Relaxed structures: PbZnSSe

In PbZnSSe, every Pb atom was replaced by Ge or Cd. Each began in the structure of PbZnSSe, and the atoms and the lattice relaxed within its symmetry.

PbZnSSe (Amm2), unstable to distortion according to a learned potential, relaxed in rev-vdW-DF2 (Quantum ESPRESSO):
{"group": "Amm2", "cell": {"a": 3.661, "b": 3.659, "c": 14.023}, "sites": [["Pb", "2a", 0, 0, 0.0764], ["S", "2a", 0, 0, 0.3936], ["Se", "2b", 0.5, 0, 0.6774], ["Zn", "2b", 0.5, 0, 0.8527]]}

CdZnSSe (Amm2), unstable to distortion according to a learned potential, relaxed in rev-vdW-DF2 (Quantum ESPRESSO):
{"group": "Amm2", "cell": {"a": 3.692, "b": 3.524, "c": 12.807}, "sites": [["Cd", "2a", 0, 0, 0.0787], ["S", "2a", 0, 0, 0.405], ["Se", "2b", 0.5, 0, 0.6634], ["Zn", "2b", 0.5, 0, 0.8528]]}

CdZnSSe (Amm2), held on the lattice of PbZnSSe, relaxed in rev-vdW-DF2 (Quantum ESPRESSO):
{"group": "Amm2", "cell": {"a": 3.66, "b": 3.659, "c": 14.025}, "sites": [["Cd", "2a", 0, 0, 0.0814], ["S", "2a", 0, 0, 0.4061], ["Se", "2b", 0.5, 0, 0.665], ["Zn", "2b", 0.5, 0, 0.8475]]}
